Relaxed structures: TaW2Mo2C5

The Mo and W atoms of TaW2Mo2C5 were arranged in different patterns on the sites that they share. All patterns used one cell of 20 atoms with 8 of these sites, and the atoms and the lattice relaxed.

TaW2Mo2C5 (P3m1), P3m1 order with 20% unlike pairs, relaxed in PBEsol (VASP):
{"group": "P3m1", "cell": {"a": 2.919, "c": 14.162}, "sites": [["C", "1b", "1/3", "2/3", 0.1025], ["C", "1b", "1/3", "2/3", 0.2999], ["C", "1b", "1/3", "2/3", 0.4983], ["C", "1b", "1/3", "2/3", 0.6939], ["C", "1b", "1/3", "2/3", 0.9054], ["Mo", "1a", 0, 0, 0.2007], ["Mo", "1a", 0, 0, 0.5984], ["Ta", "1a", 0, 0, 0.7996], ["W", "1a", 0, 0, 0.0019], ["W", "1a", 0, 0, 0.3995]]}

TaW2Mo2C5 (P-6m2), P-6m2 order with 7% unlike pairs, relaxed in PBEsol (VASP):
{"group": "P-6m2", "cell": {"a": 2.919, "c": 28.323}, "sites": [["C", "2i", "2/3", "1/3", 0.0528], ["C", "2i", "2/3", "1/3", 0.1506], ["C", "2i", "2/3", "1/3", 0.2492], ["C", "2i", "2/3", "1/3", 0.3485], ["C", "2i", "2/3", "1/3", 0.4471], ["Mo", "2g", 0, 0, 0.1007], ["Mo", "2g", 0, 0, 0.1996], ["Ta", "1a", 0, 0, 0], ["Ta", "1b", 0, 0, 0.5], ["W", "2g", 0, 0, 0.299], ["W", "2g", 0, 0, 0.399]]}
